Relaxed structures: ZrTi4NbN6

One point defect at a time was put into ZrTi4NbN6: Nb vacancy; O interstitial. The perfect cell has 48 atoms. Its lattice was held, and the atoms relaxed.

ZrTi4NbN6 (P3m1), relaxed in PBEsol:
{"group": "P3m1", "cell": {"a": 3.031, "c": 14.944}, "sites": [["N", "1a", 0, 0, 0.2509], ["N", "1a", 0, 0, 0.7582], ["N", "1b", "1/3", "2/3", 0.0924], ["N", "1b", "1/3", "2/3", 0.5709], ["N", "1c", "2/3", "1/3", 0.4115], ["N", "1c", "2/3", "1/3", 0.916], ["Nb", "1a", 0, 0, 0.004], ["Ti", "1a", 0, 0, 0.492], ["Ti", "1b", "1/3", "2/3", 0.3318], ["Ti", "1b", "1/3", "2/3", 0.8374], ["Ti", "1c", "2/3", "1/3", 0.1706], ["Zr", "1c", "2/3", "1/3", 0.6644]]}

ZrTi4NbN6 (P3m1), relaxed in r2SCAN+D3(BJ)-ATM:
{"group": "P3m1", "cell": {"a": 3.044, "c": 15.025}, "sites": [["N", "1a", 0, 0, 0.4291], ["N", "1a", 0, 0, 0.9071], ["N", "1b", "1/3", "2/3", 0.0845], ["N", "1b", "1/3", "2/3", 0.5884], ["N", "1c", "2/3", "1/3", 0.242], ["N", "1c", "2/3", "1/3", 0.749], ["Nb", "1c", "2/3", "1/3", 0.996], ["Ti", "1a", 0, 0, 0.1627], ["Ti", "1a", 0, 0, 0.6681], ["Ti", "1b", "1/3", "2/3", 0.8294], ["Ti", "1c", "2/3", "1/3", 0.508], ["Zr", "1b", "1/3", "2/3", 0.3357]]}

A neutral Nb vacancy in ZrTi4NbN6 (P3m1), 48-atom cell, relaxed in r2SCAN:
{"group": "P3m1", "cell": {"a": 6.101, "c": 15.057}, "sites": [["N", "1a", 0, 0, 0.2409], ["N", "1a", 0, 0, 0.7518], ["N", "1b", "1/3", "2/3", 0.0797], ["N", "1b", "1/3", "2/3", 0.5891], ["N", "1c", "2/3", "1/3", 0.4284], ["N", "1c", "2/3", "1/3", 0.9042], ["N", "3d", 0.0025, 0.5013, 0.2403], ["N", "3d", 0.1671, 0.3342, 0.4286], ["N", "3d", 0.1723, 0.3446, 0.9096], ["N", "3d", 0.334, 0.167, 0.5887], ["N", "3d", 0.3395, 0.1697, 0.0833], ["N", "3d", 0.5003, 0.0007, 0.7501], ["Nb", "3d", 0.5079, 0.0159, 0.9963], ["Ti", "1a", 0, 0, 0.5083], ["Ti", "1b", "1/3", "2/3", 0.8253], ["Ti", "1c", "2/3", "1/3", 0.169], ["Ti", "1c", "2/3", "1/3", 0.6718], ["Ti", "3d", 0.1617, 0.3235, 0.1581], ["Ti", "3d", 0.1658, 0.3317, 0.6681], ["Ti", "3d", 0.326, 0.163, 0.8347], ["Ti", "3d", 0.5006, 0.0013, 0.5082], ["Zr", "1b", "1/3", "2/3", 0.3323], ["Zr", "3d", 0.3337, 0.1669, 0.3351]]}

A neutral Nb vacancy in ZrTi4NbN6 (P3m1), 48-atom cell, relaxed in PBEsol:
{"group": "P3m1", "cell": {"a": 6.062, "c": 14.944}, "sites": [["N", "1a", 0, 0, 0.2408], ["N", "1a", 0, 0, 0.7513], ["N", "1b", "1/3", "2/3", 0.0807], ["N", "1b", "1/3", "2/3", 0.5892], ["N", "1c", "2/3", "1/3", 0.4284], ["N", "1c", "2/3", "1/3", 0.9065], ["N", "3d", 0.0019, 0.501, 0.24], ["N", "3d", 0.1671, 0.3343, 0.4287], ["N", "3d", 0.1711, 0.3421, 0.9103], ["N", "3d", 0.334, 0.167, 0.5888], ["N", "3d", 0.3386, 0.1693, 0.0821], ["N", "3d", 0.5006, 0.0011, 0.7503], ["Nb", "3d", 0.5043, 0.0087, 0.9962], ["Ti", "1a", 0, 0, 0.5083], ["Ti", "1b", "1/3", "2/3", 0.8253], ["Ti", "1c", "2/3", "1/3", 0.1677], ["Ti", "1c", "2/3", "1/3", 0.6718], ["Ti", "3d", 0.1616, 0.3233, 0.158], ["Ti", "3d", 0.1658, 0.3315, 0.6687], ["Ti", "3d", 0.3256, 0.1628, 0.8343], ["Ti", "3d", 0.5005, 0.001, 0.508], ["Zr", "1b", "1/3", "2/3", 0.3323], ["Zr", "3d", 0.3334, 0.1667, 0.3349]]}

A neutral Nb vacancy in ZrTi4NbN6 (P3m1), 48-atom cell, relaxed in r2SCAN+D3(BJ)-ATM:
{"group": "P3m1", "cell": {"a": 6.088, "c": 15.025}, "sites": [["N", "1a", 0, 0, 0.2409], ["N", "1a", 0, 0, 0.7517], ["N", "1b", "1/3", "2/3", 0.0798], ["N", "1b", "1/3", "2/3", 0.5891], ["N", "1c", "2/3", "1/3", 0.4285], ["N", "1c", "2/3", "1/3", 0.9042], ["N", "3d", 0.0025, 0.5013, 0.2402], ["N", "3d", 0.1671, 0.3342, 0.4288], ["N", "3d", 0.1721, 0.3442, 0.9097], ["N", "3d", 0.334, 0.167, 0.5888], ["N", "3d", 0.3391, 0.1695, 0.0832], ["N", "3d", 0.5004, 0.0007, 0.7501], ["Nb", "3d", 0.5077, 0.0153, 0.9962], ["Ti", "1a", 0, 0, 0.5083], ["Ti", "1b", "1/3", "2/3", 0.8252], ["Ti", "1c", "2/3", "1/3", 0.1688], ["Ti", "1c", "2/3", "1/3", 0.6718], ["Ti", "3d", 0.1617, 0.3235, 0.158], ["Ti", "3d", 0.1658, 0.3317, 0.6682], ["Ti", "3d", 0.3259, 0.1629, 0.8346], ["Ti", "3d", 0.5006, 0.0011, 0.5082], ["Zr", "1b", "1/3", "2/3", 0.3324], ["Zr", "3d", 0.3337, 0.1669, 0.3351]]}

A neutral O interstitial in ZrTi4NbN6 (P3m1), 48-atom cell, relaxed in r2SCAN:
{"group": "P3m1", "cell": {"a": 6.101, "c": 15.057}, "sites": [["N", "1a", 0, 0, 0.4427], ["N", "1a", 0, 0, 0.8999], ["N", "1b", "1/3", "2/3", 0.2464], ["N", "1b", "1/3", "2/3", 0.7499], ["N", "1c", "2/3", "1/3", 0.0745], ["N", "1c", "2/3", "1/3", 0.5905], ["N", "3d", 0.0037, 0.5018, 0.4311], ["N", "3d", 0.1666, 0.3331, 0.5907], ["N", "3d", 0.1669, 0.3337, 0.0844], ["N", "3d", 0.3343, 0.1672, 0.7494], ["N", "3d", 0.374, 0.187, 0.2322], ["N", "3d", 0.5022, 0.0044, 0.9082], ["Nb", "1b", "1/3", "2/3", 0.9929], ["Nb", "3d", 0.311, 0.1555, 0.9942], ["O", "1a", 0, 0, 0.2886], ["Ti", "1a", 0, 0, 0.1615], ["Ti", "1a", 0, 0, 0.6702], ["Ti", "1b", "1/3", "2/3", 0.5112], ["Ti", "1c", "2/3", "1/3", 0.8297], ["Ti", "3d", 0.0011, 0.5005, 0.6699], ["Ti", "3d", 0.1681, 0.3362, 0.8282], ["Ti", "3d", 0.3336, 0.1668, 0.5113], ["Ti", "3d", 0.5033, 0.0066, 0.1592], ["Zr", "1c", "2/3", "1/3", 0.3351], ["Zr", "3d", 0.1695, 0.3389, 0.3398]]}

A neutral O interstitial in ZrTi4NbN6 (P3m1), 48-atom cell, relaxed in PBEsol:
{"group": "P3m1", "cell": {"a": 6.062, "c": 14.944}, "sites": [["N", "1a", 0, 0, 0.4413], ["N", "1a", 0, 0, 0.9018], ["N", "1b", "1/3", "2/3", 0.245], ["N", "1b", "1/3", "2/3", 0.7499], ["N", "1c", "2/3", "1/3", 0.075], ["N", "1c", "2/3", "1/3", 0.5908], ["N", "3d", 0.0027, 0.5014, 0.4313], ["N", "3d", 0.1665, 0.3329, 0.0832], ["N", "3d", 0.1665, 0.333, 0.5908], ["N", "3d", 0.3338, 0.1669, 0.7496], ["N", "3d", 0.3737, 0.1869, 0.2331], ["N", "3d", 0.5018, 0.0036, 0.9082], ["Nb", "1b", "1/3", "2/3", 0.9935], ["Nb", "3d", 0.3171, 0.1585, 0.9941], ["O", "1a", 0, 0, 0.2871], ["Ti", "1a", 0, 0, 0.1601], ["Ti", "1a", 0, 0, 0.6702], ["Ti", "1b", "1/3", "2/3", 0.5114], ["Ti", "1c", "2/3", "1/3", 0.8292], ["Ti", "3d", 0.0008, 0.5004, 0.67], ["Ti", "3d", 0.1677, 0.3354, 0.8286], ["Ti", "3d", 0.3341, 0.1671, 0.5114], ["Ti", "3d", 0.5022, 0.0044, 0.1595], ["Zr", "1c", "2/3", "1/3", 0.3354], ["Zr", "3d", 0.1699, 0.3398, 0.3397]]}

A neutral O interstitial in ZrTi4NbN6 (P3m1), 48-atom cell, relaxed in r2SCAN+D3(BJ)-ATM:
{"group": "P3m1", "cell": {"a": 6.088, "c": 15.025}, "sites": [["N", "1a", 0, 0, 0.4426], ["N", "1a", 0, 0, 0.8998], ["N", "1b", "1/3", "2/3", 0.2461], ["N", "1b", "1/3", "2/3", 0.7498], ["N", "1c", "2/3", "1/3", 0.0745], ["N", "1c", "2/3", "1/3", 0.5905], ["N", "3d", 0.0036, 0.5018, 0.4313], ["N", "3d", 0.1666, 0.3331, 0.5907], ["N", "3d", 0.1668, 0.3337, 0.0844], ["N", "3d", 0.3343, 0.1671, 0.7494], ["N", "3d", 0.3739, 0.1869, 0.2323], ["N", "3d", 0.5022, 0.0044, 0.9081], ["Nb", "1b", "1/3", "2/3", 0.993], ["Nb", "3d", 0.3114, 0.1557, 0.9941], ["O", "1a", 0, 0, 0.2885], ["Ti", "1a", 0, 0, 0.1615], ["Ti", "1a", 0, 0, 0.6702], ["Ti", "1b", "1/3", "2/3", 0.5113], ["Ti", "1c", "2/3", "1/3", 0.8296], ["Ti", "3d", 0.0009, 0.5005, 0.6699], ["Ti", "3d", 0.1681, 0.3361, 0.8282], ["Ti", "3d", 0.3338, 0.1669, 0.5113], ["Ti", "3d", 0.5031, 0.0062, 0.1592], ["Zr", "1c", "2/3", "1/3", 0.3353], ["Zr", "3d", 0.1695, 0.3391, 0.3398]]}
